Relaxed structures from a DFT study of interstitial Ta in Si3N4 (P63/m)

They can include metastable forms and reference structures, such as a clean host or a free molecule. Learned potentials proposed many of the starting structures, and made any amorphous part.

A periodic cell (N48Si36Ta, charge -2, net moment 1 μB), relaxed in HSE06:
85
Lattice="3.8028 -6.5866 5.8122 -7.6055 0 5.8122 -3.8028 -6.5866 -5.8122" pbc="T T T"
N -2.785 -8.766 -2.177
N -6.197 -6.382 -2.177
N -2.424 -4.615 -2.177
Si -3.582 -9.275 -0.726
N -5.166 -8.55 -0.73
N -1.425 -6.79 -0.731
Si -6.237 -5.438 -0.726
Si -1.588 -5.055 -0.725
N -4.819 -4.427 -0.731
N -1.08 -10.892 -0.648
N -8.89 -6.796 -0.648
N -1.438 -2.079 -0.65
N -7.604 -8.808 0.737
N -2.787 -8.75 0.723
N 0.02 -8.769 0.737
Si -6.017 -8.123 0.718
Si -1.369 -7.74 0.719
N -6.18 -6.388 0.725
N -2.439 -4.627 0.723
Si -4.024 -3.903 0.719
N -3.826 -2.187 0.737
Si -0.21 -10.475 0.764
Si -8.967 -7.759 0.765
Si -2.234 -1.534 0.763
Si -2.433 -12.009 2.192
N -3.832 -10.991 2.165
N -1.027 -10.986 2.209
Si -3.6 -9.277 2.161
N -5.181 -8.563 2.17
N -8.998 -6.793 2.209
N -1.409 -6.794 2.169
Si -6.231 -5.421 2.161
Si -9.181 -5.062 2.192
Si -1.577 -5.067 2.16
N -7.599 -4.361 2.165
N -4.821 -4.411 2.17
N 0.024 -4.413 2.164
Si 0.206 -2.693 2.194
N -1.384 -1.989 2.208
Si -0.203 -10.487 3.644
N -7.612 -8.816 3.64
N -2.776 -8.779 3.597
N 0.029 -8.773 3.64
Si -6.03 -8.116 3.612
Si -8.98 -7.757 3.645
Si -1.37 -7.755 3.612
N -6.213 -6.385 3.597
N -2.419 -4.601 3.597
Si -4.01 -3.897 3.611
N -3.828 -2.177 3.641
Si -2.226 -1.523 3.646
N -6.243 -11.264 3.653
Si -7.849 -10.561 3.674
Si 1.659 -8.109 3.674
N 1.47 -6.365 3.65
N -6.632 -2.134 3.653
Si -5.219 -1.098 3.677
Si -3.593 -9.29 5.041
N -5.17 -8.555 5.048
N -1.418 -6.788 5.045
Si -6.244 -5.418 5.041
Si -1.568 -5.057 5.041
N -4.821 -4.421 5.046
Si -5.414 -11.691 5.115
N -3.822 -10.995 5.069
Si 1.423 -5.434 5.116
N -7.608 -4.369 5.068
N 0.023 -4.405 5.068
Si -7.416 -2.643 5.114
N -2.723 -8.871 6.453
Si -5.995 -8.073 6.502
Si -1.421 -7.744 6.5
N -6.318 -6.38 6.454
N -2.365 -4.512 6.454
Si -3.992 -3.947 6.502
N -6.239 -11.209 6.57
N 1.418 -6.389 6.571
N -6.588 -2.169 6.571
Si -3.559 -9.204 7.943
Si -6.19 -5.49 7.94
Si -1.659 -5.07 7.942
N -5.165 -8.501 7.964
N -1.467 -6.812 7.966
N -4.777 -4.455 7.963
Ta -3.803 -6.587 8.705

A periodic cell (N48Si36Ta, charge +5), relaxed in DD-RSH-CAM:
85
Lattice="3.8028 -6.5866 5.8122 -7.6055 0 5.8122 -3.8028 -6.5866 -5.8122" pbc="T T T"
N -2.755 -8.806 -2.17
N -6.228 -6.381 -2.17
N -2.391 -4.586 -2.17
N -1.011 -10.977 -0.695
Si -3.588 -9.279 -0.723
N -5.184 -8.603 -0.72
N -8.979 -6.805 -0.695
N -1.352 -6.792 -0.719
Si -6.22 -5.423 -0.723
Si -1.565 -5.071 -0.724
N -4.836 -4.379 -0.72
N -1.383 -1.991 -0.696
N -7.583 -8.789 0.748
N -2.778 -8.759 0.724
N 0.008 -8.776 0.748
Si -5.988 -8.1 0.722
Si -1.387 -7.74 0.723
N -6.174 -6.385 0.724
N -2.42 -4.629 0.723
Si -3.999 -3.934 0.722
N -3.798 -2.208 0.748
Si -0.198 -10.496 0.76
Si -8.97 -7.75 0.76
Si -2.205 -1.526 0.76
Si -2.37 -12.027 2.197
Si -5.304 -11.572 2.184
N -3.759 -10.964 2.184
N -0.994 -11.001 2.198
Si -3.569 -9.235 2.173
N -5.198 -8.636 2.174
N -9.009 -6.809 2.198
N -1.318 -6.787 2.175
Si -6.191 -5.461 2.173
Si 1.28 -5.411 2.183
Si -9.209 -5.104 2.198
Si -1.612 -5.077 2.173
N -7.594 -4.432 2.184
N -4.859 -4.351 2.174
N -0.019 -4.377 2.184
Si -7.348 -2.791 2.184
Si 0.205 -2.643 2.197
N -1.371 -1.964 2.198
N -6.356 -11.435 3.592
Si -0.194 -10.516 3.649
N -7.6 -8.791 3.618
N 0.019 -8.789 3.618
N -2.789 -8.732 3.635
Si -6.014 -8.107 3.605
Si -1.367 -7.759 3.605
N -6.146 -6.389 3.634
N 1.688 -6.39 3.59
N -2.438 -4.653 3.635
Si -3.992 -3.908 3.605
N -3.792 -2.193 3.618
N -6.705 -1.946 3.591
Si -2.191 -1.514 3.65
Si -7.835 -10.456 3.689
Si 1.579 -8.161 3.688
Si -8.989 -7.744 3.65
Si -5.116 -1.155 3.689
Si -6.163 -5.41 5.05
Si -5.382 -11.688 5.134
N -3.813 -10.952 5.091
Si -3.628 -9.235 5.051
N -5.217 -8.597 5.062
N -1.341 -6.823 5.062
Si 1.419 -5.42 5.132
Si -1.582 -5.127 5.05
N -7.557 -4.391 5.09
N -4.815 -4.353 5.062
N -0.003 -4.429 5.09
Si -7.41 -2.665 5.133
Si -6.037 -8.155 6.493
Si -1.314 -7.754 6.493
Si -4.022 -3.865 6.493
N -6.211 -11.183 6.555
N -2.914 -8.52 6.587
N -5.901 -6.386 6.586
N 1.397 -6.391 6.554
N -2.558 -4.865 6.586
N -6.558 -2.199 6.554
N -5.056 -8.409 7.995
N -1.583 -6.778 7.995
Ta -3.789 -6.59 7.992
N -4.732 -4.586 7.995

A periodic cell (N48Si36Ta, charge +4, net moment 1 μB), relaxed in DD-RSH-CAM:
85
Lattice="3.8028 -6.5866 5.8122 -7.6055 0 5.8122 -3.8028 -6.5866 -5.8122" pbc="T T T"
N -2.76 -8.799 -2.171
N -6.221 -6.38 -2.172
N -2.393 -4.593 -2.171
N -1.006 -10.99 -0.707
Si -3.587 -9.275 -0.722
N -5.182 -8.594 -0.721
N -8.993 -6.803 -0.706
N -1.361 -6.794 -0.721
Si -6.217 -5.425 -0.722
Si -1.568 -5.072 -0.722
N -4.83 -4.386 -0.721
N -1.374 -1.98 -0.706
N -7.589 -8.785 0.745
N -2.777 -8.757 0.725
N 0.007 -8.783 0.745
Si -5.99 -8.102 0.724
Si -1.383 -7.74 0.725
N -6.174 -6.387 0.725
N -2.422 -4.629 0.725
Si -4 -3.931 0.725
N -3.792 -2.206 0.745
Si -0.195 -10.503 0.75
Si -8.977 -7.75 0.75
Si -2.201 -1.52 0.75
Si -2.367 -12.026 2.193
Si -5.297 -11.559 2.185
N -3.744 -10.961 2.185
N -0.985 -11.007 2.193
Si -3.566 -9.232 2.178
N -5.188 -8.618 2.177
N -9.017 -6.813 2.193
N -1.339 -6.788 2.177
Si -6.191 -5.466 2.178
Si 1.266 -5.41 2.185
Si -9.21 -5.107 2.193
Si -1.615 -5.075 2.178
N -7.599 -4.447 2.185
N -4.847 -4.369 2.177
N -0.03 -4.365 2.185
Si -7.342 -2.803 2.185
Si 0.203 -2.64 2.193
N -1.37 -1.954 2.193
N -6.303 -11.358 3.594
Si -0.192 -10.514 3.647
N -7.599 -8.789 3.621
N 0.016 -8.79 3.621
N -2.784 -8.735 3.641
Si -6.008 -8.109 3.615
Si -1.368 -7.752 3.615
Si -8.988 -7.746 3.647
N -6.152 -6.391 3.64
N 1.594 -6.384 3.593
N -2.437 -4.646 3.64
Si -3.997 -3.912 3.615
N -3.79 -2.195 3.622
N -6.664 -2.03 3.593
Si -2.193 -1.513 3.647
Si -7.82 -10.464 3.68
Si 1.577 -8.145 3.68
Si -5.129 -1.165 3.681
Si -5.379 -11.676 5.117
N -3.804 -10.958 5.093
Si -3.613 -9.242 5.066
N -5.203 -8.587 5.074
N -1.357 -6.816 5.074
Si -6.177 -5.42 5.066
Si 1.408 -5.424 5.116
Si -1.584 -5.11 5.066
N -7.566 -4.395 5.091
N -4.813 -4.37 5.074
N -0.002 -4.419 5.092
Si -7.401 -2.672 5.116
N -6.208 -11.187 6.548
Si -6.037 -8.145 6.502
Si -1.322 -7.758 6.502
N 1.398 -6.386 6.548
Si -4.013 -3.87 6.503
N -6.564 -2.199 6.548
N -2.87 -8.603 6.588
N -5.997 -6.383 6.587
N -2.507 -4.784 6.587
N -5.065 -8.425 7.996
N -1.567 -6.777 7.996
Ta -3.79 -6.594 7.973
N -4.742 -4.572 7.995

A periodic cell (N48Si36Ta, charge +3, net moment 2 μB), relaxed in DD-RSH-CAM:
85
Lattice="3.8028 -6.5866 5.8122 -7.6055 0 5.8122 -3.8028 -6.5866 -5.8122" pbc="T T T"
N -2.768 -8.796 -2.162
N -6.209 -6.378 -2.162
N -2.395 -4.606 -2.162
N -1.005 -11.021 -0.706
Si -3.595 -9.264 -0.714
N -5.187 -8.581 -0.717
N -9.019 -6.792 -0.706
N -1.373 -6.809 -0.717
Si -6.201 -5.428 -0.714
Si -1.576 -5.088 -0.714
N -4.814 -4.391 -0.717
N -1.349 -1.967 -0.706
Si -0.201 -10.523 0.748
N -7.592 -8.764 0.741
N -2.787 -8.763 0.734
N -0.011 -8.8 0.74
Si -5.991 -8.091 0.73
Si -8.99 -7.737 0.749
Si -1.394 -7.75 0.73
N -6.171 -6.379 0.734
N -2.415 -4.638 0.734
Si -3.988 -3.939 0.73
N -3.771 -2.216 0.741
Si -2.182 -1.52 0.748
Si -2.385 -12.023 2.202
Si -5.333 -11.597 2.227
N -3.769 -10.974 2.192
N -0.993 -11.011 2.198
Si -3.578 -9.25 2.185
N -5.185 -8.598 2.179
N -9.016 -6.808 2.199
N -1.359 -6.798 2.179
Si -6.198 -5.45 2.184
Si 1.313 -5.427 2.227
Si -9.196 -5.095 2.203
Si -1.597 -5.081 2.184
N -7.595 -4.423 2.192
N -4.83 -4.384 2.179
N -0.009 -4.384 2.192
Si -7.354 -2.756 2.228
Si 0.209 -2.661 2.202
N -1.365 -1.962 2.199
Si -0.184 -10.51 3.647
N -7.606 -8.806 3.627
N -2.774 -8.752 3.639
N 0.033 -8.791 3.627
Si -6.017 -8.12 3.619
Si -8.986 -7.759 3.647
Si -1.356 -7.758 3.619
N -6.169 -6.395 3.639
N -2.43 -4.633 3.639
Si -4 -3.902 3.619
N -3.8 -2.183 3.627
Si -2.203 -1.511 3.647
N -6.208 -11.214 3.661
Si -7.789 -10.508 3.678
Si 1.599 -8.099 3.678
N 1.42 -6.376 3.66
N -6.583 -2.191 3.661
Si -5.182 -1.173 3.679
Si -5.367 -11.653 5.126
N -3.779 -10.967 5.118
Si -3.595 -9.265 5.067
N -5.177 -8.56 5.085
N -1.396 -6.811 5.084
Si -6.202 -5.427 5.066
Si 1.379 -5.428 5.125
Si -1.575 -5.088 5.067
N -7.585 -4.417 5.118
N -4.801 -4.409 5.084
N -0.009 -4.396 5.118
Si -7.385 -2.699 5.126
Si -6.052 -8.176 6.518
Si -1.29 -7.759 6.518
Si -4.031 -3.844 6.518
N -6.2 -11.175 6.565
N -2.853 -8.614 6.569
N -6.01 -6.396 6.568
N 1.382 -6.388 6.565
N -2.51 -4.769 6.568
N -6.555 -2.216 6.566
Ta -3.79 -6.593 7.278
N -5.072 -8.417 7.989
N -1.572 -6.791 7.99
N -4.729 -4.573 7.989

A periodic cell (N48Si36Ta, charge +2, net moment 3 μB), relaxed in DD-RSH-CAM:
85
Lattice="3.8028 -6.5866 5.8122 -7.6055 0 5.8122 -3.8028 -6.5866 -5.8122" pbc="T T T"
N -2.77 -8.795 -2.185
N -6.221 -6.398 -2.185
N -2.419 -4.607 -2.186
N -1.018 -10.982 -0.713
Si -3.587 -9.279 -0.731
N -5.173 -8.577 -0.729
N -8.99 -6.821 -0.712
N -1.406 -6.799 -0.73
Si -6.23 -5.448 -0.731
Si -1.591 -5.074 -0.732
N -4.829 -4.425 -0.73
N -1.399 -1.998 -0.713
Si -0.2 -10.502 0.742
N -7.61 -8.813 0.737
N -2.777 -8.775 0.718
N 0.017 -8.791 0.736
Si -6.015 -8.127 0.72
Si -8.984 -7.77 0.742
Si -1.376 -7.753 0.719
N -6.199 -6.402 0.717
N -2.432 -4.624 0.717
Si -4.018 -3.922 0.719
N -3.815 -2.197 0.737
Si -2.225 -1.529 0.742
Si -5.356 -11.618 2.142
Si 1.318 -5.437 2.141
Si -7.372 -2.749 2.141
Si -2.4 -12.03 2.183
N -3.784 -10.988 2.174
N -1.006 -11.017 2.182
Si -3.587 -9.264 2.164
N -5.187 -8.594 2.173
N -9.026 -6.814 2.182
N -1.385 -6.802 2.173
Si -6.216 -5.456 2.163
Si -9.207 -5.1 2.182
Si -1.605 -5.082 2.163
N -7.611 -4.425 2.173
N -4.836 -4.405 2.173
N -0.013 -4.39 2.174
Si 0.198 -2.67 2.183
N -1.377 -1.97 2.182
N -6.306 -11.341 3.614
Si -0.216 -10.523 3.637
N -7.6 -8.776 3.627
N -2.797 -8.77 3.619
N -0.019 -8.799 3.626
Si -6.005 -8.101 3.617
Si -1.403 -7.757 3.617
Si -8.995 -7.745 3.637
N -6.186 -6.386 3.618
N 1.554 -6.397 3.614
N -2.425 -4.644 3.618
Si -4 -3.944 3.617
N -3.789 -2.224 3.626
N -6.657 -2.062 3.612
Si -2.198 -1.532 3.638
Si -7.84 -10.452 3.658
Si 1.553 -8.17 3.658
Si -5.121 -1.178 3.659
Si -5.39 -11.689 5.102
N -3.82 -10.997 5.064
Si -3.603 -9.286 5.058
N -5.185 -8.573 5.073
N -1.404 -6.811 5.073
Si -6.227 -5.43 5.058
Si 1.397 -5.43 5.103
Si -1.577 -5.085 5.058
N -7.602 -4.388 5.063
N -4.819 -4.417 5.073
N 0.013 -4.417 5.064
Si -7.415 -2.682 5.101
N -6.224 -11.215 6.539
N -2.785 -8.805 6.513
Si -6.019 -8.099 6.51
Si -1.397 -7.771 6.509
N -6.22 -6.38 6.512
N 1.404 -6.39 6.54
N -2.403 -4.617 6.513
Si -3.992 -3.932 6.511
N -6.589 -2.197 6.539
N -5.102 -8.447 7.998
N -1.555 -6.804 7.998
N -4.752 -4.552 7.999
Ta -3.803 -6.6 8.712

A periodic cell (N48Si36Ta, charge +1, net moment 2 μB), relaxed in DD-RSH-CAM:
85
Lattice="3.8028 -6.5866 5.8122 -7.6055 0 5.8122 -3.8028 -6.5866 -5.8122" pbc="T T T"
N -2.775 -8.789 -2.185
N -6.221 -6.393 -2.184
N -2.421 -4.621 -2.183
N -1.037 -10.963 -0.696
Si -3.589 -9.277 -0.731
N -5.17 -8.563 -0.73
N -8.983 -6.818 -0.711
N -1.409 -6.807 -0.729
Si -6.228 -5.442 -0.732
Si -1.592 -5.081 -0.731
N -4.823 -4.422 -0.733
N -1.406 -2.031 -0.685
Si -0.204 -10.5 0.747
N -7.606 -8.806 0.728
N -2.782 -8.779 0.721
N 0.016 -8.79 0.732
Si -6.014 -8.12 0.719
Si -8.98 -7.767 0.74
Si -1.378 -7.759 0.721
N -6.197 -6.394 0.717
N -2.435 -4.638 0.718
Si -4.016 -3.924 0.719
N -3.813 -2.203 0.739
Si -2.227 -1.532 0.745
Si -5.423 -11.654 2.141
Si 1.34 -5.431 2.144
Si -7.372 -2.716 2.134
Si -2.423 -12.022 2.183
N -3.821 -11 2.171
N -1.019 -11.005 2.188
Si -3.597 -9.281 2.164
N -5.185 -8.58 2.171
N -9.015 -6.814 2.183
N -1.385 -6.807 2.172
Si -6.222 -5.447 2.164
Si -9.198 -5.095 2.187
Si -1.6 -5.087 2.162
N -7.608 -4.409 2.173
N -4.831 -4.412 2.173
N -0.012 -4.392 2.167
Si 0.197 -2.673 2.184
N -1.378 -1.97 2.188
N -6.29 -11.312 3.64
Si -0.205 -10.506 3.636
N -7.604 -8.792 3.626
N -2.784 -8.782 3.612
N 0.019 -8.787 3.629
Si -6.014 -8.105 3.613
Si -8.989 -7.753 3.635
Si -1.38 -7.765 3.617
N -6.196 -6.387 3.616
N 1.528 -6.374 3.618
N -2.424 -4.644 3.612
Si -4 -3.941 3.616
N -3.791 -2.222 3.634
N -6.652 -2.096 3.627
Si -2.203 -1.527 3.639
Si -7.84 -10.485 3.665
Si 1.621 -8.133 3.659
Si -5.143 -1.184 3.656
Si -5.394 -11.686 5.108
N -3.819 -10.998 5.068
Si -3.599 -9.288 5.054
N -5.179 -8.566 5.061
N -1.404 -6.812 5.071
Si -6.231 -5.434 5.06
Si 1.395 -5.428 5.101
Si -1.575 -5.082 5.055
N -7.605 -4.395 5.071
N -4.823 -4.42 5.065
N 0.011 -4.411 5.061
Si -7.415 -2.685 5.108
N -2.765 -8.824 6.495
Si -6.014 -8.102 6.504
Si -1.395 -7.773 6.511
N -6.228 -6.382 6.511
N 1.404 -6.389 6.542
N -2.397 -4.583 6.486
Si -3.993 -3.929 6.504
N -6.586 -2.195 6.547
N -6.23 -11.221 6.551
N -5.119 -8.475 7.972
N -1.528 -6.827 7.994
N -4.756 -4.519 7.984
Ta -3.803 -6.6 8.713

A periodic cell (N48Si36Ta, net moment 1 μB), relaxed in DD-RSH-CAM:
85
Lattice="3.8028 -6.5866 5.8122 -7.6055 0 5.8122 -3.8028 -6.5866 -5.8122" pbc="T T T"
N -2.783 -8.788 -2.182
N -6.208 -6.39 -2.181
N -2.418 -4.623 -2.182
N -1.051 -10.953 -0.679
Si -3.595 -9.276 -0.731
N -5.177 -8.56 -0.733
N -8.949 -6.808 -0.678
N -1.418 -6.811 -0.732
Si -6.224 -5.441 -0.73
Si -1.59 -5.083 -0.731
N -4.813 -4.429 -0.733
N -1.409 -2.041 -0.679
Si -0.207 -10.498 0.749
N -7.604 -8.804 0.729
N -2.792 -8.771 0.72
N 0.007 -8.791 0.729
Si -6.016 -8.118 0.718
Si -8.976 -7.766 0.749
Si -1.382 -7.759 0.718
N -6.187 -6.39 0.72
N -2.428 -4.64 0.721
Si -4.01 -3.924 0.718
N -3.81 -2.205 0.729
Si -2.224 -1.538 0.749
Si 1.399 -5.479 2.138
Si -7.376 -2.657 2.138
Si -2.425 -12.02 2.189
N -3.823 -11.001 2.168
N -1.018 -11.003 2.195
Si -3.603 -9.284 2.162
N -5.187 -8.578 2.169
N -9.006 -6.81 2.195
N -1.398 -6.81 2.168
Si -6.226 -5.432 2.162
Si -9.185 -5.084 2.188
Si -1.579 -5.085 2.162
N -7.603 -4.383 2.167
N -4.822 -4.413 2.169
N 0.019 -4.418 2.167
Si 0.201 -2.698 2.188
N -1.382 -1.988 2.195
N -6.256 -11.301 3.648
Si -0.2 -10.503 3.638
N -7.608 -8.818 3.633
N -2.785 -8.784 3.605
N 0.02 -8.786 3.632
Si -6.026 -8.117 3.611
Si -8.985 -7.769 3.638
Si -1.379 -7.767 3.611
N -6.205 -6.391 3.604
N 1.495 -6.375 3.648
N -2.42 -4.626 3.605
Si -4.004 -3.917 3.612
N -3.821 -2.196 3.632
N -6.648 -2.125 3.647
Si -2.224 -1.529 3.638
Si -7.835 -10.543 3.661
Si 1.628 -8.121 3.661
Si -5.202 -1.137 3.661
Si -5.387 -11.686 5.113
N -3.81 -10.997 5.07
Si -3.595 -9.289 5.051
N -5.179 -8.571 5.056
N -1.408 -6.807 5.056
Si -6.235 -5.435 5.05
Si 1.394 -5.43 5.113
Si -1.578 -5.077 5.051
N -7.607 -4.397 5.071
N -4.821 -4.422 5.056
N 0.008 -4.408 5.07
Si -7.415 -2.686 5.113
N -2.751 -8.835 6.478
Si -6.021 -8.102 6.499
Si -1.394 -7.771 6.5
N -6.262 -6.393 6.477
N -2.393 -4.573 6.478
Si -3.993 -3.928 6.5
N -6.229 -11.216 6.556
N 1.408 -6.393 6.556
N -6.587 -2.193 6.555
N -5.151 -8.484 7.965
N -1.497 -6.826 7.965
Si -1.629 -5.079 7.951
N -4.76 -4.491 7.965
Ta -3.803 -6.601 8.727

A periodic cell (N48Si36Ta, charge -1), relaxed in DD-RSH-CAM:
85
Lattice="3.8028 -6.5866 5.8122 -7.6055 0 5.8122 -3.8028 -6.5866 -5.8122" pbc="T T T"
N -2.789 -8.765 -2.183
N -6.196 -6.379 -2.182
N -2.425 -4.621 -2.183
N -1.072 -10.892 -0.669
Si -3.587 -9.271 -0.729
N -5.17 -8.548 -0.732
N -8.892 -6.802 -0.665
N -1.422 -6.794 -0.729
Si -6.233 -5.435 -0.727
Si -1.589 -5.061 -0.729
N -4.816 -4.424 -0.731
N -1.442 -2.072 -0.668
N -7.602 -8.807 0.737
N -2.789 -8.754 0.723
N 0.02 -8.77 0.737
Si -6.016 -8.118 0.721
Si -1.372 -7.744 0.722
N -6.183 -6.385 0.724
N -2.435 -4.63 0.724
Si -4.019 -3.908 0.722
N -3.825 -2.19 0.736
Si -0.206 -10.475 0.751
Si -8.967 -7.761 0.752
Si -2.236 -1.531 0.752
Si -2.425 -12.008 2.186
N -3.821 -10.99 2.166
N -1.019 -10.986 2.197
Si -3.601 -9.274 2.163
N -5.181 -8.556 2.176
N -9 -6.801 2.198
N -1.409 -6.797 2.175
Si -6.229 -5.421 2.163
Si -9.185 -5.074 2.186
Si -1.579 -5.071 2.164
N -7.605 -4.372 2.166
N -4.817 -4.412 2.177
N 0.018 -4.404 2.165
Si 0.2 -2.685 2.186
N -1.388 -1.98 2.197
N -6.243 -11.266 3.643
Si -0.202 -10.49 3.641
N -7.607 -8.804 3.64
N -2.784 -8.78 3.608
N 0.018 -8.774 3.638
Si -6.026 -8.104 3.619
Si -8.983 -7.757 3.643
Si -1.38 -7.757 3.617
N -6.211 -6.376 3.608
N 1.469 -6.365 3.642
N -2.416 -4.61 3.608
Si -4.004 -3.905 3.62
N -3.822 -2.186 3.64
N -6.634 -2.135 3.643
Si -2.226 -1.519 3.641
Si -7.835 -10.542 3.67
Si 1.637 -8.106 3.669
Si -5.21 -1.116 3.671
Si -5.407 -11.695 5.107
N -3.822 -10.995 5.068
Si -3.597 -9.289 5.054
N -5.173 -8.553 5.061
N -1.416 -6.794 5.059
Si -6.245 -5.415 5.053
Si 1.421 -5.426 5.106
Si -1.566 -5.06 5.053
N -7.61 -4.369 5.069
N -4.82 -4.418 5.061
N 0.023 -4.403 5.067
Si -7.423 -2.646 5.106
N -2.73 -8.872 6.473
Si -6 -8.069 6.51
Si -1.421 -7.752 6.509
N -6.315 -6.374 6.473
N -2.361 -4.518 6.472
Si -3.985 -3.943 6.51
N -6.235 -11.211 6.557
N 1.416 -6.384 6.556
N -6.59 -2.172 6.556
Si -3.571 -9.223 7.947
Si -6.199 -5.471 7.947
Si -1.638 -5.073 7.946
N -5.163 -8.497 7.975
N -1.466 -6.814 7.974
N -4.775 -4.454 7.974
Ta -3.803 -6.586 8.709

A periodic cell (N48Si36Ta, charge -2, net moment 1 μB), relaxed in DD-RSH-CAM:
85
Lattice="3.8028 -6.5866 5.8122 -7.6055 0 5.8122 -3.8028 -6.5866 -5.8122" pbc="T T T"
N -2.79 -8.768 -2.177
N -6.195 -6.377 -2.177
N -2.42 -4.619 -2.177
N -1.073 -10.893 -0.651
Si -3.588 -9.274 -0.727
N -5.171 -8.547 -0.729
N -8.895 -6.801 -0.651
N -1.425 -6.796 -0.731
Si -6.233 -5.433 -0.726
Si -1.585 -5.061 -0.726
N -4.814 -4.424 -0.73
N -1.44 -2.072 -0.652
N -7.604 -8.806 0.736
N -2.792 -8.753 0.723
N 0.019 -8.77 0.736
Si -6.02 -8.117 0.719
Si -1.372 -7.745 0.719
N -6.181 -6.382 0.724
N -2.434 -4.63 0.722
Si -4.017 -3.904 0.72
N -3.825 -2.187 0.735
Si -0.205 -10.476 0.762
Si -8.971 -7.763 0.762
Si -2.236 -1.529 0.761
Si -2.429 -12.005 2.191
N -3.829 -10.989 2.165
N -1.021 -10.984 2.208
Si -3.605 -9.275 2.161
N -5.185 -8.559 2.17
N -9 -6.798 2.207
N -1.41 -6.799 2.169
Si -6.227 -5.417 2.162
Si -9.18 -5.068 2.192
Si -1.576 -5.073 2.161
N -7.599 -4.365 2.165
N -4.816 -4.409 2.17
N 0.021 -4.411 2.165
Si 0.201 -2.691 2.193
N -1.388 -1.985 2.207
Si -0.198 -10.489 3.644
N -7.612 -8.813 3.64
N -2.782 -8.78 3.598
N 0.026 -8.775 3.64
Si -6.031 -8.111 3.613
Si -8.984 -7.761 3.644
Si -1.374 -7.759 3.613
N -6.211 -6.38 3.599
N 1.471 -6.361 3.65
N -2.415 -4.605 3.599
Si -4.005 -3.898 3.612
N -3.825 -2.179 3.64
Si -2.227 -1.518 3.645
N -6.24 -11.267 3.652
Si -7.842 -10.558 3.672
Si 1.653 -8.104 3.673
N -6.636 -2.135 3.653
Si -5.22 -1.106 3.675
Si -3.598 -9.288 5.043
N -5.174 -8.552 5.049
N -1.419 -6.794 5.046
Si -6.24 -5.414 5.044
Si -1.567 -5.062 5.044
N -4.816 -4.419 5.048
Si -5.41 -11.695 5.113
N -3.821 -10.995 5.07
Si 1.425 -5.429 5.115
N -7.607 -4.37 5.069
N 0.023 -4.405 5.069
Si -7.421 -2.643 5.112
N -2.73 -8.87 6.456
Si -5.998 -8.069 6.504
Si -1.424 -7.749 6.502
N -6.313 -6.375 6.457
N -2.363 -4.519 6.457
Si -3.987 -3.946 6.505
N -6.234 -11.211 6.568
N 1.418 -6.384 6.57
N -6.593 -2.172 6.57
Si -3.566 -9.207 7.945
Si -6.189 -5.482 7.943
Si -1.653 -5.074 7.944
N -5.169 -8.498 7.965
N -1.468 -6.817 7.966
N -4.773 -4.454 7.963
Ta -3.803 -6.587 8.704

A periodic cell (N48Si36Ta, charge -3), relaxed in DD-RSH-CAM:
85
Lattice="3.8028 -6.5866 5.8122 -7.6055 0 5.8122 -3.8028 -6.5866 -5.8122" pbc="T T T"
N -2.794 -8.772 -2.171
N -6.195 -6.375 -2.17
N -2.415 -4.616 -2.172
Si -3.589 -9.279 -0.722
N -5.171 -8.549 -0.728
N -1.426 -6.797 -0.734
Si -6.235 -5.431 -0.722
Si -1.58 -5.058 -0.723
N -4.813 -4.424 -0.73
N -1.074 -10.892 -0.629
N -8.896 -6.803 -0.633
N -1.441 -2.072 -0.639
N -7.607 -8.81 0.736
N -2.793 -8.753 0.724
N 0.02 -8.769 0.737
Si -6.025 -8.12 0.715
Si -1.371 -7.747 0.714
N -6.178 -6.381 0.727
N -2.434 -4.629 0.72
Si -4.017 -3.898 0.715
N -3.826 -2.183 0.734
Si -0.202 -10.476 0.774
Si -8.974 -7.767 0.775
Si -2.236 -1.529 0.77
Si -2.431 -12.002 2.197
N -3.835 -10.991 2.166
N -1.02 -10.984 2.218
Si -3.609 -9.278 2.158
N -5.19 -8.563 2.164
N -9 -6.797 2.218
N -1.411 -6.802 2.162
Si -6.224 -5.411 2.161
Si -9.174 -5.063 2.197
Si -1.574 -5.075 2.155
N -7.595 -4.357 2.167
N -4.813 -4.405 2.162
N 0.024 -4.418 2.165
Si 0.2 -2.697 2.198
N -1.39 -1.988 2.217
Si -0.193 -10.486 3.647
N -7.617 -8.822 3.638
N -2.782 -8.78 3.588
N 0.033 -8.773 3.638
Si -6.037 -8.117 3.608
Si -8.987 -7.768 3.645
Si -1.371 -7.761 3.608
N -6.212 -6.383 3.589
N -2.414 -4.601 3.588
Si -4.005 -3.892 3.605
N -3.829 -2.171 3.639
N -6.241 -11.267 3.662
Si -7.855 -10.575 3.674
Si 1.667 -8.104 3.671
N 1.476 -6.36 3.658
N -6.638 -2.132 3.665
Si -2.231 -1.516 3.65
Si -5.229 -1.091 3.678
Si -3.601 -9.288 5.032
N -5.177 -8.552 5.039
N -1.421 -6.793 5.033
Si -6.236 -5.41 5.03
Si -1.566 -5.062 5.034
N -4.812 -4.419 5.032
Si -5.415 -11.699 5.117
N -3.823 -10.994 5.07
Si 1.432 -5.432 5.122
N -7.604 -4.368 5.069
N 0.025 -4.408 5.07
Si -7.422 -2.637 5.119
N -2.731 -8.87 6.437
N -6.31 -6.373 6.44
N -2.361 -4.519 6.443
Si -5.994 -8.066 6.5
Si -1.431 -7.746 6.493
Si -3.986 -3.953 6.497
N -6.232 -11.212 6.579
N 1.421 -6.385 6.583
N -6.596 -2.171 6.583
Si -3.555 -9.194 7.944
Si -6.182 -5.494 7.939
Si -1.667 -5.073 7.945
N -4.771 -4.46 7.949
N -5.165 -8.494 7.955
N -1.475 -6.817 7.956
Ta -3.802 -6.587 8.713
